Computed properties of LiAgN2O4 (Cm)

LiAgN2O4 was modelled from NaAgN2O4 (Cm; itself made from NaNO2 by substitution) by replacing Na by Li.

Structure relaxed by PBE in the program Quantum ESPRESSO. Relaxed separately: the machine-learned potential SevenNet-l3i5+D3(BJ).

Computing times, on virtual CPUs of a shared server
Method | k-points | One run
PBE (Quantum ESPRESSO) | 7×7×3 | 3.2 min on 2 CPUs
SevenNet-l3i5+D3(BJ) | n/a | under 1 s on 1 CPU
One run is the wall time to compute the 8-atom cell from scratch, at fixed geometry with those k-points, plus any analysis of its bands, orbitals and charges, which differs between methods.

Band gap (eV): PBE gives 1.60
Formation energy (eV/atom): PBE gives −0.518, SevenNet-l3i5+D3(BJ) gives −0.575
Volume per atom (Å³): PBE gives 13.00, SevenNet-l3i5+D3(BJ) gives 11.42

In PBE the gap is direct; the valence edge is mainly O p and Ag d; the conduction edge is mainly N p and O p.

At 0 K, SevenNet-l3i5+D3(BJ) finds almost no stiffness against one strain.

The crystal is monoclinic, Cm (No. 8), with a = 8.108 Å, b = 3.332 Å, c = 7.774 Å, β = 98.1°. Its sites are N 2a (0.900, 0, 0.960), 2a (0.472, 0, 0.404); O 2a (0.054, 0, 0.967), 2a (0.465, 0, 0.566), 2a (0.618, 0, 0.364), 2a (0.843, 0, 0.104); Li 2a (0.215, 0, 0.206); Ag 2a (0.721, 0, 0.720). Li has 1 N at 2.41 and 5 O at 2.11 to 2.28 Å.